Relaxed structures from a DFT study of S on O's site in SiO2 (P3221)

They can include metastable forms and reference structures, such as a clean host or a free molecule. Learned potentials proposed many of the starting structures, and made any amorphous part.

A periodic cell (O47SSi24), relaxed in r2SCAN:
72
Lattice="-4.9196 -8.521 0 -9.8392 0 0 0 0 -10.8317" pbc="T T T"
Si -6.072 -2.012 -10.823
O -6.999 -6.275 -10.43
O -11.964 -6.055 -10.25
O -4.604 -1.773 -10.196
O -9.498 -1.7 -10.159
O -9.493 -6.75 -9.687
O -2.122 -2.514 -9.713
O -4.565 -6.761 -9.617
O -7.065 -2.499 -9.644
Si -6.102 -6.689 -9.149
Si -10.967 -6.522 -9.066
Si -3.576 -2.292 -9.063
Si -8.513 -2.225 -8.989
O -6.602 -8.076 -8.48
O -11.481 -7.897 -8.396
O -4.067 -3.701 -8.437
O -9.099 -3.584 -8.357
O -10.945 -5.385 -7.923
O -3.534 -1.228 -7.848
O -8.408 -1.121 -7.811
S -6.584 -5.263 -7.71
Si -12.43 -8.445 -7.206
Si -10.033 -4.257 -7.226
Si -4.98 -4.094 -7.166
Si -2.609 -0.057 -7.241
O -8.476 -7.432 -6.608
O -13.386 -7.276 -6.636
O -10.979 -3.128 -6.577
O -5.757 -2.812 -6.579
O -1.665 -0.618 -6.055
O -9.153 -4.929 -6.049
O -4.079 -4.775 -6.014
O -6.597 -0.44 -5.97
Si -8.585 -6.313 -5.435
Si -3.631 -6.209 -5.42
Si -1.166 -2.011 -5.412
Si -6.009 -1.808 -5.352
O -9.539 -1.782 -4.785
O -12.027 -6.009 -4.742
O -7.164 -6.047 -4.729
O -4.599 -1.571 -4.617
O -9.589 -6.84 -4.285
O -4.67 -6.747 -4.305
O -2.17 -2.519 -4.254
O -7.051 -2.449 -4.293
Si -11.011 -6.529 -3.602
Si -6.115 -6.547 -3.616
Si -8.512 -2.266 -3.636
Si -3.603 -2.28 -3.561
O -6.604 -7.947 -2.974
O -8.995 -3.668 -3.006
O -4.184 -3.68 -3.008
O -11.546 -7.893 -2.937
O -10.894 -5.388 -2.46
O -8.47 -1.165 -2.452
O -6.028 -5.438 -2.443
O -3.459 -1.284 -2.31
Si -9.935 -4.256 -1.829
Si -5.095 -4.287 -1.813
Si -7.556 -0.017 -1.789
Si -2.598 -0.036 -1.787
O -8.574 -7.457 -1.25
O -13.437 -7.411 -1.153
O -10.82 -3.073 -1.18
O -6.014 -3.132 -1.158
O -9.002 -4.907 -0.677
O -4.147 -4.896 -0.649
O -6.615 -0.632 -0.628
O -1.627 -0.564 -0.605
Si -8.533 -6.332 -0.09
Si -13.449 -6.273 -0.005
Si -10.936 -1.966 -0.004

A periodic cell (O47SSi24, charge +2), relaxed in r2SCAN:
72
Lattice="-4.9196 -8.521 0 -9.8392 0 0 0 0 -10.8317" pbc="T T T"
Si -3.663 -6.1 -10.774
Si -10.892 -2.19 -10.682
O -7.159 -6.204 -10.546
O -4.524 -1.651 -10.324
O -12.033 -5.942 -10.146
O -9.565 -6.849 -9.8
O -6.883 -2.604 -9.836
O -9.512 -2.163 -9.816
O -2.184 -2.683 -9.647
O -4.728 -6.305 -9.529
Si -6.279 -6.51 -9.28
Si -10.952 -6.469 -9.082
Si -3.617 -2.207 -9.118
Si -8.188 -2.341 -8.977
O -4.322 -3.506 -8.433
O -11.474 -7.755 -8.283
O -6.616 -7.737 -8.334
O -10.675 -5.233 -8.061
O -8.325 -3.91 -8.114
O -3.494 -1.093 -7.96
O -8.057 -1.298 -7.791
S -7.012 -4.983 -7.696
Si -7.561 -8.479 -7.219
Si -12.351 -8.467 -7.139
Si -9.822 -4.305 -7.118
Si -5.138 -3.912 -7.139
O -10.491 -2.901 -6.81
O -13.557 -7.518 -6.656
O -8.571 -7.431 -6.529
O -4.467 -5.072 -6.304
O -5.808 -2.733 -6.349
O -1.636 -0.565 -6.125
O -6.509 -0.316 -5.866
O -9.185 -4.983 -5.841
Si -3.812 -6.356 -5.537
Si -10.875 -1.932 -5.532
Si -8.701 -6.434 -5.254
Si -5.971 -1.651 -5.141
O -12.176 -6.017 -4.982
O -9.528 -1.622 -4.721
O -7.275 -6.238 -4.567
O -2.157 -2.676 -4.633
O -4.512 -1.459 -4.495
O -4.738 -6.796 -4.314
O -9.806 -6.905 -4.2
O -7.045 -2.228 -4.097
Si -11.276 -6.455 -3.699
Si -3.437 -2.373 -3.683
Si -6.117 -6.612 -3.509
Si -8.56 -2.152 -3.532
O -4.128 -3.767 -3.243
O -9.056 -3.608 -3.055
O -11.911 -7.707 -2.915
O -6.413 -8.005 -2.768
O -11.17 -5.183 -2.714
O -5.999 -5.413 -2.438
O -3.002 -1.589 -2.352
O -8.628 -1.135 -2.274
Si -10.034 -4.31 -1.982
Si -5.009 -4.237 -1.963
Si -12.647 -8.45 -1.692
Si -2.378 -0.272 -1.684
O -5.851 -2.979 -1.389
O -8.519 -7.849 -1.194
O -10.753 -3.21 -1.067
O -9.146 -5.261 -1.043
O -13.582 -7.418 -0.868
O -4.057 -4.777 -0.761
O -6.631 -0.547 -0.66
O -1.454 -0.722 -0.414
Si -8.656 -6.553 -0.268
Si -5.954 -1.926 -0.182

A periodic cell (O47SSi24, charge -2), relaxed in r2SCAN:
72
Lattice="-4.9196 -8.521 0 -9.8392 0 0 0 0 -10.8317" pbc="T T T"
Si -8.524 -6.118 -10.799
Si -1.422 -2.413 -10.804
Si -6.125 -1.976 -10.798
Si -6.241 -7.466 -10.216
O -7.046 -5.998 -10.187
O -9.841 -1.881 -10.191
O -4.655 -7.026 -9.995
O -12.121 -5.932 -10.034
O -4.728 -1.889 -10.011
O -7.294 -2.39 -9.775
O -9.599 -6.46 -9.643
O -2.312 -2.977 -9.581
Si -8.716 -2.192 -9.06
O -6.74 -8.334 -8.877
Si -11.04 -6.415 -8.949
Si -3.728 -2.553 -8.918
O -11.456 -7.878 -8.391
O -4.369 -3.89 -8.316
O -9.125 -3.56 -8.32
O -8.565 -0.988 -7.977
O -3.474 -1.464 -7.759
O -10.978 -5.359 -7.729
Si -2.543 -0.154 -7.476
Si -12.494 -8.433 -7.27
S -6.47 -5.819 -7.271
Si -9.963 -4.257 -7.119
Si -5.191 -4.309 -6.964
O -8.452 -7.587 -6.797
O -13.309 -7.188 -6.667
O -5.948 -2.951 -6.491
O -10.846 -3.13 -6.396
O -1.464 -0.565 -6.325
O -8.987 -4.924 -6.044
O -6.743 -0.559 -6.049
O -4.052 -4.708 -5.842
Si -8.336 -6.387 -5.659
Si -3.587 -6.189 -5.393
Si -1.082 -1.845 -5.43
Si -6.077 -1.849 -5.344
O -9.476 -1.549 -4.759
O -9.575 -6.969 -4.699
O -12 -6.012 -4.672
O -4.644 -1.552 -4.707
O -7.219 -6.308 -4.478
O -4.607 -6.853 -4.333
O -2.135 -2.173 -4.269
O -7.068 -2.39 -4.176
Si -10.817 -6.668 -3.786
Si -8.533 -2.108 -3.573
Si -5.968 -6.544 -3.517
Si -3.548 -1.83 -3.546
O -11.347 -8.046 -3.104
O -9.164 -3.462 -2.993
O -5.765 -5.157 -2.694
O -3.976 -3.189 -2.748
O -3.42 -0.528 -2.664
O -10.54 -5.628 -2.575
O -6.194 -7.775 -2.518
O -8.414 -1.047 -2.358
Si -12.275 -8.452 -1.855
Si -9.896 -4.349 -1.873
Si -4.966 -4.066 -1.833
Si -7.335 -8.353 -1.439
O -13.052 -7.141 -1.349
O -11.042 -3.559 -1.084
O -6.044 -3.077 -1.142
O -8.583 -7.311 -1.047
O -4.137 -4.812 -0.656
O -8.839 -4.731 -0.72
O -2.266 -1.325 -0.74
O -6.486 -0.543 -0.631
Si -3.6 -6.22 -0.073

A periodic cell (O47SSi24, charge +1, atomic moments summing to 0.7 μB), relaxed in r2SCAN:
72
Lattice="-4.9196 -8.521 0 -9.8392 0 0 0 0 -10.8317" pbc="T T T"
O -7.043 -6.176 -10.373
O -11.97 -6.036 -10.251
O -4.611 -1.791 -10.22
O -9.493 -1.736 -10.149
O -9.507 -6.737 -9.666
O -2.118 -2.51 -9.725
O -4.57 -6.741 -9.636
O -7.047 -2.556 -9.634
Si -6.099 -6.734 -9.209
Si -10.988 -6.51 -9.056
Si -3.572 -2.273 -9.094
Si -8.501 -2.255 -8.987
O -6.573 -8.029 -8.406
O -11.503 -7.886 -8.396
O -4.071 -3.681 -8.43
O -9.036 -3.639 -8.338
O -10.969 -5.369 -7.913
O -3.537 -1.202 -7.884
O -8.391 -1.153 -7.81
S -6.615 -5.226 -7.721
Si -12.436 -8.46 -7.208
Si -10.038 -4.258 -7.217
Si -2.633 -0.057 -7.212
Si -4.918 -4.014 -7.119
O -8.488 -7.401 -6.623
O -13.419 -7.306 -6.638
O -10.967 -3.1 -6.599
O -5.759 -2.789 -6.558
O -9.159 -4.929 -6.036
O -4.144 -4.844 -6.007
O -1.706 -0.619 -6.025
O -6.594 -0.421 -5.965
Si -8.599 -6.312 -5.417
Si -3.626 -6.266 -5.402
Si -1.168 -2.01 -5.402
Si -6.01 -1.774 -5.317
O -7.115 -6.061 -4.816
O -12.015 -6.032 -4.759
O -9.539 -1.777 -4.788
O -4.583 -1.554 -4.616
O -4.656 -6.783 -4.278
O -2.169 -2.539 -4.252
O -7.049 -2.437 -4.278
O -9.567 -6.83 -4.243
Si -6.117 -6.557 -3.631
Si -11.015 -6.538 -3.591
Si -8.521 -2.268 -3.632
Si -3.596 -2.275 -3.551
O -6.643 -7.942 -2.995
O -9.006 -3.681 -3.022
O -4.202 -3.674 -3.024
O -11.549 -7.907 -2.935
O -10.924 -5.389 -2.457
O -6.051 -5.437 -2.469
O -8.487 -1.174 -2.443
O -3.455 -1.286 -2.291
Si -5.115 -4.286 -1.836
Si -9.959 -4.248 -1.847
Si -7.566 -0.028 -1.787
Si -2.594 -0.033 -1.78
O -13.443 -7.412 -1.156
O -8.547 -7.446 -1.214
O -10.834 -3.05 -1.212
O -6.04 -3.141 -1.175
O -9.042 -4.89 -0.674
O -4.166 -4.893 -0.668
O -6.643 -0.645 -0.611
O -1.605 -0.542 -0.597
Si -8.577 -6.306 -0.081
Si -13.438 -6.258 -0.034
Si -10.927 -1.966 -0.019
Si -6.085 -2.029 -0.004

A periodic cell (O47SSi24, charge -2), relaxed in r2SCAN:
72
Lattice="-4.9196 -8.521 0 -9.8392 0 0 0 0 -10.8317" pbc="T T T"
Si -3.679 -6.298 -10.79
Si -6.15 -1.997 -10.829
O -12.016 -6.172 -10.193
O -4.647 -1.858 -10.247
O -9.521 -1.687 -10.107
O -9.335 -6.597 -9.792
O -4.718 -6.849 -9.67
O -2.146 -2.519 -9.735
O -7.087 -2.438 -9.581
Si -6.332 -6.803 -9.312
Si -10.793 -6.486 -9.167
Si -3.616 -2.325 -9.105
Si -8.517 -2.117 -8.922
O -11.202 -7.876 -8.401
O -4.048 -3.718 -8.41
O -6.495 -8.118 -8.279
O -9.124 -3.374 -8.141
O -10.881 -5.314 -8.027
S -6.648 -5.216 -7.851
O -3.598 -1.211 -7.943
O -8.334 -0.927 -7.85
Si -12.238 -8.341 -7.264
Si -10.073 -4.231 -7.17
Si -5.043 -4.118 -7.193
Si -2.678 -0.101 -7.228
O -8.607 -7.48 -6.665
O -13.108 -7.096 -6.736
O -5.738 -2.789 -6.587
O -11.11 -3.236 -6.434
O -9.192 -4.961 -6.028
O -4.169 -4.783 -5.995
O -6.526 -0.409 -5.979
O -1.931 -0.752 -5.946
Si -8.639 -6.377 -5.48
Si -3.587 -6.183 -5.448
Si -1.388 -2.111 -5.27
Si -6.06 -1.823 -5.348
O -7.166 -6.244 -4.875
O -12.076 -5.91 -4.607
O -9.77 -1.817 -4.645
O -4.66 -6.952 -4.521
O -7.253 -2.445 -4.463
O -4.756 -1.635 -4.449
O -9.638 -6.85 -4.3
O -2.376 -2.634 -4.119
Si -6.067 -6.653 -3.765
Si -8.61 -2.279 -3.621
Si -11.015 -6.507 -3.536
Si -3.781 -2.333 -3.338
O -6.5 -8.037 -3.042
O -8.982 -3.698 -2.967
O -11.57 -7.889 -2.921
O -5.948 -5.424 -2.787
O -4.349 -3.638 -2.679
O -8.463 -1.17 -2.454
O -10.801 -5.44 -2.353
O -3.519 -1.14 -2.269
Si -12.509 -8.519 -1.767
Si -7.444 -8.491 -1.799
Si -9.854 -4.285 -1.722
Si -5.439 -4.472 -1.54
O -13.493 -7.403 -1.167
O -8.257 -7.238 -1.239
O -10.791 -3.078 -1.168
O -6.206 -3.025 -1.211
O -4.116 -4.895 -0.601
O -6.67 -0.571 -0.568
O -1.571 -0.578 -0.631
O -8.93 -4.793 -0.543
O -6.499 -5.367 -0.44
Si -7.98 -6.115 -0.027
Si -10.931 -1.977 -0.002

A periodic cell (O47SSi24, charge -2), relaxed in r2SCAN:
72
Lattice="-4.9196 -8.521 0 -9.8392 0 0 0 0 -10.8317" pbc="T T T"
Si -3.674 -6.308 -10.768
Si -8.478 -6.206 -10.774
Si -6.091 -2.059 -10.769
O -9.453 -1.531 -10.307
O -11.996 -6.141 -10.236
O -7.032 -5.92 -10.129
O -4.673 -1.761 -10.068
O -2.13 -2.443 -9.898
O -9.525 -6.79 -9.693
O -7.162 -2.652 -9.713
O -4.684 -6.618 -9.572
Si -8.638 -2.289 -9.112
Si -3.483 -2.231 -9.063
Si -10.989 -6.57 -9.043
Si -6.096 -6.112 -8.752
O -9.571 -3.503 -8.703
O -11.5 -7.989 -8.44
O -3.874 -3.66 -8.447
O -6.474 -7.559 -8.047
O -3.273 -1.076 -7.964
O -10.98 -5.473 -7.884
O -8.406 -1.268 -7.874
Si -4.943 -4.405 -7.451
S -7.832 -5.063 -7.35
Si -7.469 -0.114 -7.258
Si -9.918 -4.368 -7.245
Si -7.438 -8.448 -7.101
O -10.859 -3.092 -6.668
O -5.691 -3.127 -6.726
O -13.332 -7.545 -6.552
O -8.572 -7.624 -6.321
O -4.077 -5.037 -6.207
O -6.488 -0.714 -6.126
O -1.559 -0.628 -5.998
O -9.769 -5.011 -5.652
Si -13.447 -6.375 -5.451
Si -8.641 -6.206 -5.455
Si -10.89 -2.061 -5.456
Si -5.903 -2.089 -5.526
O -9.418 -1.86 -4.806
O -4.493 -1.789 -4.804
O -12.059 -6.184 -4.682
O -7.218 -5.907 -4.665
O -4.719 -6.777 -4.354
O -6.928 -2.591 -4.367
O -2.043 -2.515 -4.239
O -9.485 -6.886 -4.134
Si -6.134 -6.47 -3.652
Si -8.365 -2.314 -3.679
Si -10.929 -6.51 -3.572
Si -3.507 -2.257 -3.621
O -6.609 -7.871 -3.018
O -4.057 -3.629 -2.969
O -8.812 -3.667 -2.934
O -11.445 -7.788 -2.723
O -8.312 -1.143 -2.559
O -5.934 -5.394 -2.457
O -10.877 -5.26 -2.531
O -3.5 -1.131 -2.45
Si -7.525 -8.45 -1.838
Si -4.988 -4.267 -1.813
Si -9.877 -4.209 -1.849
Si -7.533 -0.004 -1.724
O -10.747 -2.966 -1.296
O -13.505 -7.489 -1.067
O -8.409 -7.302 -1.145
O -5.907 -3.119 -1.147
O -4.049 -4.917 -0.683
O -1.627 -0.502 -0.7
O -9.057 -4.855 -0.62
O -6.649 -0.68 -0.551
Si -10.893 -1.879 -0.111

A periodic cell (O107SSi54), relaxed in r2SCAN:
162
Lattice="7.3794 -4.2605 -10.8317 0 8.521 -10.8317 7.3794 4.2605 10.8317" pbc="T T T"
O 8.73 5.468 -17.45
O 5.701 3.648 -16.877
Si 6.23 2.271 -16.227
O 7.683 2.51 -15.575
O 7.657 6.062 -15.119
Si 11.155 6.202 -14.471
Si 8.678 1.985 -14.413
Si 6.208 6.264 -14.44
O 8.148 0.599 -13.777
O 10.611 4.819 -13.846
O 5.723 4.871 -13.786
O 11.225 7.297 -13.288
O 6.294 7.382 -13.276
O 8.757 3.083 -13.227
Si 7.208 -0.012 -12.609
Si 4.777 4.263 -12.625
Si 9.697 4.251 -12.639
O 6.283 1.137 -11.959
O 3.837 5.408 -11.988
O 8.777 5.419 -12.017
O 5.708 3.646 -11.458
O 10.66 3.674 -11.476
O 3.26 7.916 -11.479
O 8.175 7.919 -11.491
O 13.031 7.907 -11.464
O 8.142 -0.641 -11.448
Si 6.223 2.266 -10.803
Si 3.769 6.533 -10.83
Si 8.698 6.535 -10.849
Si 13.587 6.536 -10.82
O 7.692 2.494 -10.179
O 5.23 6.765 -10.191
O 10.155 6.769 -10.196
O 10.186 1.801 -9.678
O 2.757 6.049 -9.667
O 7.694 6.027 -9.687
O 7.746 -2.556 -9.63
O 5.214 1.798 -9.632
O 12.601 6.018 -9.648
Si 6.215 -2.455 -9.146
Si 8.726 2.012 -9.038
Si 3.767 2.054 -8.97
Si 11.134 6.238 -9.023
Si 1.3 6.286 -9.021
Si 6.241 6.27 -9.032
O 13.069 8.949 -8.476
O 8.271 0.603 -8.396
O 10.607 4.843 -8.416
O 5.718 4.897 -8.37
O 8.2 9.14 -8.409
O 3.26 9.153 -8.375
O 8.758 3.11 -7.853
O 1.365 7.412 -7.862
O 6.319 7.395 -7.875
O 3.874 3.142 -7.779
O 11.169 7.314 -7.815
S 5.728 -1.002 -7.739
Si 7.339 0.162 -7.157
Si 4.774 4.337 -7.182
Si 9.686 4.265 -7.222
Si 7.259 8.539 -7.242
Si 12.135 8.467 -7.231
Si 2.292 8.563 -7.219
O 11.204 1.159 -6.566
O 8.755 5.418 -6.588
O 13.678 5.419 -6.563
O 3.81 5.496 -6.608
O 11.215 9.638 -6.61
O 6.322 9.693 -6.619
O 6.551 1.424 -6.54
O 10.631 3.666 -6.055
O 8.186 7.924 -6.069
O 3.158 -0.65 -6.034
O 8.253 -0.526 -6.021
O 0.776 3.649 -6.036
O 5.691 3.815 -5.954
O 3.196 7.961 -6.017
Si 3.734 -2.034 -5.431
Si 8.687 -1.962 -5.426
Si 1.286 2.264 -5.386
Si 11.14 2.282 -5.404
Si 8.693 6.538 -5.421
Si 3.74 6.572 -5.402
Si 6.283 2.451 -5.332
O 10.154 -1.786 -4.785
O 2.756 2.498 -4.768
O 12.602 2.508 -4.765
O 5.203 6.796 -4.761
O 10.149 6.757 -4.767
O 5.157 -1.767 -4.728
O 7.686 2.729 -4.594
O 5.241 1.81 -4.274
O 7.675 6.062 -4.261
O 5.233 10.232 -4.282
O 10.117 10.207 -4.277
O 10.127 1.8 -4.243
O 2.754 6.022 -4.242
O 12.61 6.025 -4.231
Si 3.78 2.015 -3.616
Si 13.584 1.999 -3.587
Si 6.216 6.279 -3.613
Si 11.149 6.263 -3.599
Si 8.681 10.504 -3.614
Si 8.702 2.055 -3.535
O 3.274 0.628 -2.971
O 8.134 0.65 -2.988
O 13.04 0.614 -2.964
O 5.715 4.88 -2.983
O 10.633 4.878 -2.954
O 8.139 9.136 -2.956
O 8.783 11.634 -2.462
O 3.839 3.131 -2.446
O 13.641 3.113 -2.42
O 6.278 7.375 -2.425
O 11.214 7.381 -2.433
O 8.821 3.091 -2.306
Si 2.33 0.002 -1.819
Si 7.224 0.013 -1.814
Si 12.098 -0.033 -1.821
Si 4.782 4.273 -1.811
Si 7.21 8.524 -1.785
Si 9.757 4.271 -1.74
O 1.383 1.137 -1.172
O 6.282 1.149 -1.164
O 11.061 1.07 -1.248
O 3.86 5.431 -1.175
O 6.279 9.676 -1.152
O 8.836 5.418 -1.088
O 10.742 3.645 -0.619
O 5.714 3.656 -0.642
O 8.148 7.912 -0.62
Si 11.152 2.182 -0.074
Si 1.327 2.243 0.004
Si 6.241 2.271 -0.003
Si 3.81 6.55 -0.01
Si 8.712 6.559 0.049
O 12.692 2.192 0.401
O 2.789 2.499 0.63
O 7.716 2.492 0.609
O 5.269 6.776 0.633
O 7.67 11.044 0.647
O 10.155 6.858 0.703
O 5.25 1.782 1.177
O 10.19 1.774 1.16
O 7.713 6.036 1.208
Si 3.784 2.012 1.808
Si 8.715 2.004 1.781
Si 6.243 6.276 1.822
O 5.705 4.899 2.463
O 10.562 4.95 2.485
O 8.17 9.162 2.466
O 8.74 3.13 2.937
O 3.835 3.137 2.966
O 6.289 7.4 2.98
Si 4.764 4.278 3.622
Si 9.641 4.274 3.627
Si 7.232 8.536 3.626
O 8.693 5.396 4.289
O 5.687 3.651 4.791
Si 6.231 2.261 5.402
O 7.678 2.506 6.063
O 7.675 6.031 6.625

A periodic cell (O107SSi54, charge +2), relaxed in r2SCAN:
162
Lattice="7.3794 -4.2605 -10.8317 0 8.521 -10.8317 7.3794 4.2605 10.8317" pbc="T T T"
O 8.725 5.369 -17.513
O 5.668 3.629 -16.927
Si 6.225 2.25 -16.283
Si 3.69 6.399 -16.133
O 7.685 2.517 -15.661
O 7.63 5.989 -15.177
Si 11.075 6.197 -14.617
Si 8.7 1.998 -14.514
Si 6.215 6.216 -14.445
O 10.54 4.816 -13.98
O 8.212 0.574 -13.929
O 5.715 4.822 -13.819
O 11.248 7.262 -13.419
O 8.721 3.07 -13.3
O 6.3 7.344 -13.298
Si 7.282 -0.041 -12.77
Si 4.731 4.23 -12.682
Si 9.662 4.255 -12.739
O 6.337 1.115 -12.134
O 8.753 5.445 -12.139
O 3.812 5.385 -12.048
O 8.194 -0.6 -11.551
O 10.616 3.697 -11.553
O 13.045 7.854 -11.563
O 5.641 3.598 -11.5
O 3.235 7.888 -11.501
O 8.185 7.937 -11.531
Si 6.314 2.241 -10.983
Si 3.761 6.5 -10.876
Si 8.706 6.527 -10.94
Si 8.702 -1.941 -10.833
O 7.759 2.54 -10.35
O 10.17 6.746 -10.3
O 5.226 6.724 -10.246
O 7.711 5.992 -9.784
O 5.393 1.683 -9.743
O 10.177 1.795 -9.723
O 2.756 5.974 -9.724
O 7.663 -2.262 -9.572
O 12.625 6.073 -9.646
Si 6.103 -2.371 -9.312
Si 8.714 2.073 -9.136
Si 1.303 6.243 -9.078
Si 6.276 6.272 -9.109
Si 11.131 6.279 -9.091
Si 4.03 1.979 -8.987
O 8.087 0.701 -8.48
O 3.231 9.101 -8.479
O 5.78 4.907 -8.392
O 10.606 4.915 -8.421
O 8.329 9.195 -8.378
O 13.065 9.243 -8.327
O 3.942 0.384 -8.124
O 6.386 7.436 -8
O 11.162 7.444 -7.961
O 8.735 3.149 -7.939
O 1.404 7.318 -7.877
S 5.29 -0.746 -7.786
O 4.066 3.056 -7.813
Si 9.677 4.28 -7.263
Si 2.327 8.495 -7.284
Si 7.302 8.554 -7.297
Si 7.206 0.319 -7.211
Si 4.852 4.358 -7.199
Si 12.083 8.511 -7.213
O 3.842 5.481 -6.654
O 6.362 9.727 -6.728
O 11.142 1.09 -6.589
O 8.726 5.399 -6.603
O 13.67 5.405 -6.624
O 11.136 9.636 -6.552
O 6.423 1.502 -6.524
O 7.899 -0.744 -6.26
O 10.616 3.626 -6.125
O 0.824 3.67 -6.141
O 8.158 7.916 -6.087
O 3.289 7.964 -6.101
O 3.09 -0.714 -5.862
O 5.72 3.887 -5.92
Si 8.601 -2.044 -5.529
Si 1.385 2.303 -5.524
Si 11.128 2.25 -5.46
Si 8.686 6.532 -5.45
Si 3.805 6.58 -5.449
Si 6.248 2.523 -5.263
O 10.04 -1.708 -4.887
O 12.605 2.462 -4.853
O 10.172 6.779 -4.865
O 2.777 2.558 -4.768
O 5.256 6.795 -4.771
O 5.16 -1.819 -4.743
O 7.709 2.704 -4.645
O 5.13 10.197 -4.47
O 10.132 1.783 -4.275
O 12.609 6.007 -4.28
O 2.787 6.061 -4.31
O 5.217 1.858 -4.216
O 7.721 6.056 -4.245
O 10.09 10.138 -4.155
Si 13.659 1.915 -3.758
Si 11.133 6.249 -3.679
Si 3.738 2.049 -3.571
Si 8.707 2.019 -3.572
Si 6.25 6.247 -3.61
Si 8.62 10.465 -3.557
O 13.139 0.541 -3.083
O 8.113 0.608 -3.068
O 10.557 4.865 -3.077
O 5.709 4.834 -3.037
O 3.173 0.675 -2.949
O 8.125 9.093 -2.891
O 13.797 3.023 -2.583
O 11.181 7.337 -2.481
O 8.707 11.648 -2.459
O 3.795 3.15 -2.397
O 6.341 7.268 -2.352
O 8.8 3.036 -2.327
Si 12.157 -0.095 -1.966
Si 7.22 0.001 -1.858
Si 2.261 0 -1.788
Si 4.789 4.286 -1.822
Si 9.729 4.255 -1.84
Si 7.27 8.419 -1.705
O 11.111 1.033 -1.435
O 6.291 1.153 -1.217
O 3.888 5.468 -1.211
O 1.311 1.1 -1.06
O 8.83 5.364 -1.112
O 6.317 9.555 -1.067
O 10.763 3.632 -0.755
O 5.737 3.668 -0.668
O 8.285 7.833 -0.564
Si 11.119 2.142 -0.283
Si 3.792 6.593 -0.061
Si 6.24 2.269 -0.046
Si 6.229 10.77 -0.016
Si 8.71 6.421 0.093
O 12.665 2.224 0.222
O 2.776 2.533 0.635
O 7.714 2.479 0.589
O 5.231 6.852 0.613
O 7.684 11.088 0.615
O 10.142 6.417 0.906
O 10.222 1.719 0.989
O 5.244 1.775 1.127
O 7.631 5.946 1.178
Si 8.785 1.996 1.68
Si 3.786 1.98 1.778
Si 6.172 6.26 1.785
O 8.114 9.114 2.347
O 5.591 4.882 2.381
O 9.012 3.236 2.726
O 3.824 3.049 2.99
O 6.279 7.342 2.98
Si 4.733 4.24 3.588
Si 7.214 8.523 3.552
Si 9.822 4.195 3.681
O 9.08 5.554 4.028
O 5.748 3.669 4.717
Si 6.223 2.247 5.328
O 7.647 2.423 6.074
O 7.699 5.903 6.33
